Relaxed structures: La2RuScO6

In La2RuScO6 at 3 GPa, every Ru atom was replaced by Mn, Fe or Y. Each began in the structure of La2RuScO6, and the atoms and the lattice relaxed at 3 GPa within its symmetry.

La2MnScO6 (P4/mmm), at 3 GPa, spin-polarized, relaxed in PBEsol (VASP):
{"group": "P4/mmm", "cell": {"a": 3.942, "c": 7.717}, "sites": [["La", "2h", 0.5, 0.5, 0.2591], ["Mn", "1b", 0, 0, 0.5], ["O", "2e", 0, 0.5, 0.5], ["O", "2f", 0, 0.5, 0], ["O", "2g", 0, 0, 0.2615], ["Sc", "1a", 0, 0, 0]]}

La2FeScO6 (P4/mmm), at 3 GPa, spin-polarized, relaxed in PBEsol (VASP):
{"group": "P4/mmm", "cell": {"a": 3.912, "c": 7.717}, "sites": [["Fe", "1b", 0, 0, 0.5], ["La", "2h", 0.5, 0.5, 0.2589], ["O", "2e", 0, 0.5, 0.5], ["O", "2f", 0, 0.5, 0], ["O", "2g", 0, 0, 0.262], ["Sc", "1a", 0, 0, 0]]}

La2YScO6 (P4/mmm), at 3 GPa, relaxed in PBEsol (VASP):
{"group": "P4/mmm", "cell": {"a": 4.135, "c": 8.222}, "sites": [["La", "2h", 0.5, 0.5, 0.2413], ["O", "2e", 0, 0.5, 0.5], ["O", "2f", 0, 0.5, 0], ["O", "2g", 0, 0, 0.2401], ["Sc", "1a", 0, 0, 0], ["Y", "1b", 0, 0, 0.5]]}
